Relaxed structures: V3AgS6

Films of V3AgS6 with (11-20) faces were cut to different thicknesses. Each has the bulk's composition, and bare surfaces. Indices refer to the conventional cell of the ordered crystal (R-3). The in-plane lattice was held at the bulk's, and all atoms relaxed.

V3AgS6 (R-3), relaxed in r2SCAN:
{"group": "R-3", "cell": {"a": 5.614, "c": 20.084}, "sites": [["Ag", "3a", 0, 0, 0], ["S", "18f", 0.0011, 0.3357, 0.0951], ["V", "3b", 0, 0, 0.5], ["V", "6c", 0, 0, 0.1687]]}

The (11-20) surface of V3AgS6 (R-3), 5.5 Å film, relaxed in PBEsol:
20
Lattice="9.2291 -0.0004 0 -2.7795 6.9058 0 0 0 17.5596" pbc="T T F"
S -0.938 5.152 6.16
S 3.48 1.114 6.484
S 5.567 3.57 6.675
V 7.555 3.539 7.635
V 0.478 6.123 7.559
V 5.496 1.467 7.74
S 7.799 1.31 7.792
Ag 3.31 3.401 7.8
S 2.753 6.016 7.914
S 0.783 3.699 8.03
S -0.338 6.66 9.53
S 6.921 4.342 9.646
Ag 9.144 0.051 9.759
V 6.958 1.985 9.82
S 4.654 2.142 9.768
V 2.119 6.819 9.925
V -0.033 4.235 10.001
S 4.107 6.788 10.885
S -0.255 2.338 11.075
S 1.383 5.207 11.399

The (11-20) surface of V3AgS6 (R-3), 5.5 Å film, relaxed in r2SCAN:
20
Lattice="9.3159 0.1686 0 -2.6792 6.9371 0 0 0 17.5596" pbc="T T F"
S -0.941 5.273 6.215
S 3.516 1.206 6.465
S 5.721 3.649 6.609
V 0.546 6.252 7.489
V 7.664 3.692 7.65
S 7.91 1.44 7.782
V 5.604 1.555 7.76
Ag 3.426 3.555 7.784
S 2.865 6.135 7.88
S 0.834 3.744 8.071
S -0.194 6.746 9.489
S 7.09 4.524 9.679
Ag 9.208 0.166 9.776
V 7.03 2.166 9.799
S 4.725 2.282 9.778
V 2.292 6.967 9.909
V 0.094 4.238 10.07
S 4.234 7.01 10.951
S -0.197 2.347 11.094
S 1.58 5.217 11.345

The (11-20) surface of V3AgS6 (R-3), 8.2 Å film, relaxed in PBEsol:
30
Lattice="9.2291 -0.0004 0 -2.7795 6.9058 0 0 0 20.2871" pbc="T T F"
S 3.534 1.027 6.347
S -1.25 5.43 6.294
S 5.61 3.39 6.515
Ag 3.016 3.178 7.561
V 0.435 6.065 7.634
V 7.506 3.688 7.698
V 5.319 1.452 7.753
S 0.625 3.785 8.025
S 2.709 6.07 8.04
S 7.593 1.447 8.108
S 2.361 0.032 9.449
S 4.391 2.283 9.588
S 6.735 4.469 9.554
Ag 0 0 10.144
V 4.615 0 10.144
V -0.115 4.743 10.083
V 6.565 2.162 10.204
S -0.285 2.436 10.733
S 2.058 4.623 10.699
S 4.088 6.874 10.838
S 3.741 0.835 12.247
S -1.144 5.458 12.179
S 5.824 3.12 12.262
V 1.13 5.453 12.534
V -1.056 3.218 12.589
V 6.015 0.841 12.653
Ag 3.434 3.727 12.726
S 0.84 3.516 13.772
S 2.916 5.878 13.941
S 7.699 1.476 13.993

The (11-20) surface of V3AgS6 (R-3), 10.9 Å film, relaxed in PBEsol:
40
Lattice="9.2291 -0.0004 0 -2.7795 6.9058 0 0 0 23.0146" pbc="T T F"
S 5.786 3.227 6.307
S 3.45 1.039 6.367
S -1.426 5.726 6.362
V 5.168 1.38 7.68
V 7.605 3.992 7.668
Ag 4.317 4.48 7.688
V 0.415 6.088 7.728
S 7.488 1.661 7.972
S 0.536 3.84 8.222
S 2.661 6.109 8.208
Ag 8.937 0.278 9.379
S 2.25 0.029 9.484
S 4.436 2.32 9.499
S 6.598 4.664 9.496
V 4.465 0.018 10.287
V 6.72 2.441 10.339
V -0.365 4.69 10.33
S 6.722 0.157 10.85
S -0.273 2.462 10.883
S 1.87 4.715 10.888
S 3.498 0.991 12.132
S -1.424 5.644 12.127
S 5.732 3.295 12.164
V 5.734 1.011 12.676
V -1.24 3.435 12.728
V 0.81 5.668 12.684
S 8.018 1.133 13.516
S 0.974 3.423 13.53
S 3.076 5.694 13.519
Ag 3.517 3.174 13.636
S 7.013 4.25 14.807
S -0.09 6.518 14.793
S 4.966 1.791 15.043
V 7.286 2.073 15.334
V 0.03 4.27 15.286
Ag 5.357 5.879 15.326
V 2.07 6.366 15.347
S -0.226 2.414 16.648
S 6.668 0.225 16.708
S 1.872 4.632 16.653

The (11-20) surface of V3AgS6 (R-3), 10.9 Å film, relaxed in r2SCAN:
40
Lattice="9.3159 0.1686 0 -2.6792 6.9371 0 0 0 23.0146" pbc="T T F"
S 3.681 0.963 6.218
S 6.054 3.229 6.169
S -1.175 5.584 6.221
Ag 4.537 4.559 7.458
V 5.376 1.402 7.55
V -1.446 3.857 7.557
V 0.622 6.046 7.601
S 7.708 1.678 7.964
S 0.713 3.797 8.191
S 2.887 6.153 8.158
S 4.582 2.355 9.362
S 6.829 4.726 9.359
S -0.28 6.929 9.356
Ag 9.146 0.357 9.526
V 4.638 0.119 10.286
V 6.815 2.481 10.331
V -0.246 4.665 10.329
S 6.851 0.233 10.927
S -0.246 2.459 10.938
S 1.972 4.817 10.933
S 3.565 1.094 12.077
S 5.783 3.489 12.087
S -1.333 5.674 12.082
V 5.82 1.241 12.684
V -1.319 3.434 12.729
V 0.885 5.825 12.686
Ag 3.489 3.365 13.488
S 8.052 1.366 13.653
S 0.919 3.561 13.659
S 3.126 5.933 13.656
S -0.074 6.693 14.824
S 7.068 4.506 14.857
S 4.926 2.044 15.05
V 0.017 4.444 15.414
V 7.259 2.319 15.464
V 2.085 6.633 15.457
Ag 5.419 6.099 15.556
S 6.58 0.493 16.845
S -0.362 2.589 16.797
S 1.814 4.906 16.793
